Crystal record: SnGe2Si3N8 (Cc)

SnGe2Si3N8 was modelled from Ge3Si3N8 (Cc; itself made from Si3N4 by substitution) by replacing 33.3% of the Ge by Sn in an ordered pattern.

Method
r2SCAN: meta-GGA DFT (our DFT code), gave the structure
G0W0@PBEsol: many-body GW (VASP), at the r2SCAN geometry
PBEsol: plane-wave DFT (our DFT code), relaxed for itself

Computing times, on virtual CPUs of a shared Intel Xeon server
Method | k-points | One run
r2SCAN (our DFT code) | 4×3×3 | 2.6 min on 2 CPUs
PBEsol (our DFT code) | 4×3×3 | 2.8 min on 1 CPU
HSE06 (our DFT code) | 3×2×2 | 4.6 min on 8 CPUs
G0W0@PBEsol (VASP) | 2×2×2 | not given
One run is the wall time to compute the 28-atom cell from scratch, at fixed geometry with those k-points, plus any analysis of its bands, orbitals and charges, which differs between methods. Semilocal runs correct the energies, forces and stresses of HSE06 (our DFT code) for a coarse k-mesh, and a single run's time leaves them out.

The G0W0@PBEsol gap is rough, as its basis and k-mesh aren't fully converged.

Structure
Monoclinic, Cc (No. 9), with a = 8.103 Å, b = 14.113 Å, c = 5.880 Å, β = 91.7°
N 4a (0.226, 0.1593, 0.941), 4a (0.123, 0.4788, 0.475), 4a (0.152, 0.1943, 0.491), 4a (0.009, 0.0022, 0.989), 4a (0.316, 0.0047, 0.232), 4a (0.483, 0.1530, 0.634), 4a (0.354, 0.6699, 0.237), 4a (0.344, 0.3474, 0.242)
Si 4a (0.020, 0.4646, 0.202), 4a (0.214, 0.0381, 0.975), 4a (0.301, 0.2080, 0.697)
Sn 4a (0.165, 0.2518, 0.180)
Ge 4a (0.329, 0.4166, 0.499), 4a (0.465, 0.3751, 0.002)

Properties
Band gap (eV): r2SCAN gives 3.30, G0W0@PBEsol gives 4.27, PBEsol gives 2.71
Formation energy (eV/atom): r2SCAN gives −0.618, PBEsol gives −0.588
Volume per atom (Å³): r2SCAN gives 12.00, PBEsol gives 12.06
Mean static permittivity: r2SCAN gives 9.1, PBEsol gives 9.9

In r2SCAN the valence edge is mainly N p.

Stability
At 0 K, r2SCAN finds no imaginary vibration at the zone centre. Its r2SCAN energy of mixing from Ge3Si3N8 and Sn3Si3N8 in the Cc structure is +3 meV/atom.